Relaxed structures: CsRbAuP

One point defect at a time was put into CsRbAuP: P vacancy; Rb vacancy; H interstitial. The perfect cell has 32 atoms. Its lattice was held, and the atoms relaxed.

CsRbAuP (P21/m), relaxed in PBEsol:
{"group": "P2_1/m", "cell": {"a": 6.351, "b": 6.397, "c": 6.608, "beta": 108.61}, "sites": [["Au", "2a", 0, 0, 0], ["Cs", "2e", 0.461, 0.75, 0.8252], ["P", "2e", 0.2158, 0.75, 0.249], ["Rb", "2e", 0.1894, 0.25, 0.5068]]}

A neutral P vacancy in CsRbAuP (P21/m), 32-atom cell, spin-polarized, relaxed in r2SCAN:
31
Lattice="-4.5801 -6.5739 -6.0538 4.5801 -6.5739 6.0538 -8.8914 0 5.9625" pbc="T T T"
Cs -4.568 -8.217 -2.676
P -7.94 -8.217 -1.283
P -1.281 -8.217 -1.249
Rb -2.989 -5.021 -1.209
Au -0.048 -9.889 -0.052
Au -0.048 -6.546 -0.052
Au -6.731 -6.555 -0.03
Au 0.111 -2.979 0.166
Au 0.111 -0.308 0.166
Rb -3.685 -1.643 1.082
Rb -10.397 -8.217 1.173
Rb -3.809 -8.217 1.177
P -5.501 -4.901 1.21
Cs -2.137 -11.561 2.726
Cs -8.869 -4.89 2.713
Cs -2.137 -4.874 2.726
Cs -6.782 -8.217 3.224
Cs -0.165 -8.217 3.155
Cs -6.741 -1.643 3.306
Rb -5.086 -11.514 4.822
P -3.405 -8.217 4.755
Rb -5.086 -4.921 4.822
Rb 1.591 -4.84 4.844
Au -2.15 -9.837 6.013
Au -2.15 -6.598 6.013
Au -2.151 -3.306 6.024
Rb -6.024 -8.217 7.007
P -7.711 -11.52 7.121
P -7.711 -4.914 7.121
P -0.921 -4.96 7.264
Cs -4.289 -4.971 8.767

A neutral P vacancy in CsRbAuP (P21/m), 32-atom cell, spin-polarized, relaxed in PBEsol:
31
Lattice="-4.5163 -6.397 -6.0682 4.5163 -6.397 6.0682 -8.6992 0 5.925" pbc="T T T"
Cs -4.481 -7.996 -2.767
P -7.784 -7.996 -1.367
P -1.239 -7.996 -1.326
Rb -2.988 -4.901 -1.174
Au -6.602 -6.377 -0.059
Au -0.035 -9.607 -0.034
Au -0.035 -6.385 -0.034
Au 0.046 -2.935 0.101
Au 0.046 -0.264 0.101
Rb -10.189 -7.996 1.082
Rb -3.666 -7.996 1.13
Rb -3.581 -1.599 1.105
P -5.411 -4.77 1.256
Cs -2.117 -11.219 2.741
Cs -8.725 -4.8 2.692
Cs -2.117 -4.774 2.741
Cs -6.587 -7.996 3.173
Cs -0.033 -7.996 3.209
Cs -6.586 -1.599 3.259
P -3.275 -7.996 4.651
Rb -5.017 -11.212 4.815
Rb -5.017 -4.78 4.815
Rb 1.528 -4.695 4.894
Au -2.079 -9.569 6.004
Au -2.079 -6.423 6.004
Au -2.085 -3.218 6.009
Rb -5.781 -7.996 6.955
P -7.549 -11.229 7.141
P -7.549 -4.764 7.141
P -0.894 -4.826 7.324
Cs -4.209 -4.795 8.76

A neutral Rb vacancy in CsRbAuP (P21/m), 32-atom cell, spin-polarized, relaxed in r2SCAN:
31
Lattice="-4.5801 -6.5739 -6.0538 4.5801 -6.5739 6.0538 -8.8914 0 5.9625" pbc="T T T"
Cs -4.666 -8.217 -2.767
P -8.005 -8.217 -1.263
P -1.33 -8.217 -1.284
Rb -3.072 -4.909 -1.172
P -1.244 -1.643 -1.196
Au -0.111 -9.908 -0.117
Au -0.111 -6.526 -0.117
Au -6.793 -9.827 0.025
Au -6.793 -6.608 0.025
Au -6.533 -3.327 -0.047
Au -0.055 -3.278 0.025
Au -0.055 -0.009 0.025
Rb -10.516 -8.217 1.127
Rb -3.799 -8.217 1.207
Rb -3.734 -1.643 1.166
P -5.539 -11.408 1.311
P -5.539 -5.027 1.311
Cs -9.006 -4.673 2.596
Cs -2.139 -11.404 2.776
Cs 0.5 -8.217 2.845
Cs -2.139 -5.031 2.776
Cs -6.749 -1.643 3.224
Cs -6.769 -8.217 3.443
P -2.979 -8.217 4.686
Rb -5.104 -11.345 4.905
Rb -5.104 -5.09 4.905
Rb 1.508 -4.951 4.882
Au -1.953 -6.534 6.007
P -7.752 -11.495 7.148
P -7.752 -4.94 7.148
Cs -4.425 -5.188 8.65

A neutral Rb vacancy in CsRbAuP (P21/m), 32-atom cell, spin-polarized, relaxed in PBEsol:
31
Lattice="-4.5163 -6.397 -6.0682 4.5163 -6.397 6.0682 -8.6992 0 5.925" pbc="T T T"
Cs -4.531 -7.996 -2.819
P -7.822 -7.996 -1.365
P -1.274 -7.996 -1.338
P -1.204 -1.599 -1.3
Rb -3.067 -4.782 -1.158
Au -0.095 -9.655 -0.109
Au -0.095 -6.337 -0.109
Au -6.423 -3.239 -0.067
Au -6.654 -9.566 -0.008
Au -6.654 -6.427 -0.008
Au -0.055 -3.179 0.015
Au -0.055 -0.019 0.015
Rb -10.244 -7.996 1.06
Rb -3.59 -1.599 1.114
Rb -3.664 -7.996 1.163
P -5.45 -11.108 1.351
P -5.45 -4.884 1.351
Cs -8.859 -4.519 2.576
Cs -2.123 -11.113 2.796
Cs 0.514 -7.996 2.824
Cs -2.123 -4.879 2.796
Cs -6.554 -1.599 3.186
Cs -6.626 -7.996 3.343
P -2.886 -7.996 4.616
Rb -5.05 -11.023 4.924
Rb -5.05 -4.969 4.924
Rb 1.45 -4.814 4.91
Au -1.906 -6.357 6.002
P -7.599 -11.204 7.196
P -7.599 -4.788 7.196
Cs -4.343 -5.076 8.644

A neutral H interstitial in CsRbAuP (P21/m), 32-atom cell, spin-polarized, relaxed in r2SCAN:
33
Lattice="-4.5801 -6.5739 -6.0538 4.5801 -6.5739 6.0538 -8.8914 0 5.9625" pbc="T T T"
Cs -4.589 -8.317 -2.74
P -7.935 -8.317 -1.269
P -1.253 -8.317 -1.249
Rb -2.957 -5.097 -1.208
P -1.169 -1.743 -1.202
Au -6.707 -6.648 -0.052
Au -6.728 -3.358 -0.075
Rb -10.473 -8.317 1.127
Rb -3.748 -1.743 1.09
Rb -3.788 -8.317 1.151
P -5.482 -4.987 1.18
Cs -8.837 -4.946 2.641
Cs -2.143 -11.593 2.724
Cs -2.143 -5.041 2.724
Cs -6.783 -8.317 3.169
Cs -0.029 -8.317 3.236
Cs -6.614 -1.743 3.235
P -3.384 -8.317 4.696
Rb -5.095 -11.619 4.794
Rb -5.095 -5.015 4.794
Rb 1.623 -4.963 4.846
Au -8.904 -9.965 5.931
Au -8.904 -6.669 5.931
Au -2.148 -6.702 5.979
Au -8.821 -3.41 5.957
Au -2.127 -3.412 6.002
Au -8.821 -0.076 5.957
Rb -5.989 -8.317 6.961
P -7.647 -11.583 7.197
P -7.647 -5.051 7.197
P -0.902 -5.073 7.234
Cs -4.257 -5.114 8.695
H -4.879 -8.317 9.449

A neutral H interstitial in CsRbAuP (P21/m), 32-atom cell, spin-polarized, relaxed in PBEsol:
33
Lattice="-4.5163 -6.397 -6.0682 4.5163 -6.397 6.0682 -8.6992 0 5.925" pbc="T T T"
Cs -4.495 -8.093 -2.783
P -7.79 -8.093 -1.365
P -1.214 -8.093 -1.34
Rb -2.951 -4.949 -1.19
P -1.163 -1.696 -1.198
Au -6.586 -6.473 -0.083
Au -6.596 -3.27 -0.098
Rb -10.235 -8.093 1.056
Rb -3.651 -8.093 1.098
Rb -3.65 -1.696 1.076
P -5.389 -4.862 1.217
Cs -8.692 -4.848 2.628
Cs -2.117 -11.277 2.737
Cs -2.117 -4.91 2.737
Cs -6.59 -8.093 3.12
Cs 0.034 -8.093 3.213
Cs -6.481 -1.696 3.19
P -3.267 -8.093 4.612
Rb -5.023 -11.308 4.791
Rb -5.023 -4.878 4.791
Rb 1.566 -4.84 4.878
Au -8.705 -9.684 5.886
Au -8.705 -6.502 5.886
Au -8.624 -3.339 5.924
Au -8.624 -0.054 5.924
Au -2.08 -6.519 5.97
Au -2.07 -3.316 5.986
Rb -5.774 -8.093 6.895
P -7.481 -11.249 7.226
P -7.481 -4.937 7.226
P -0.873 -4.928 7.286
Cs -4.175 -4.942 8.696
H -4.779 -8.093 9.411
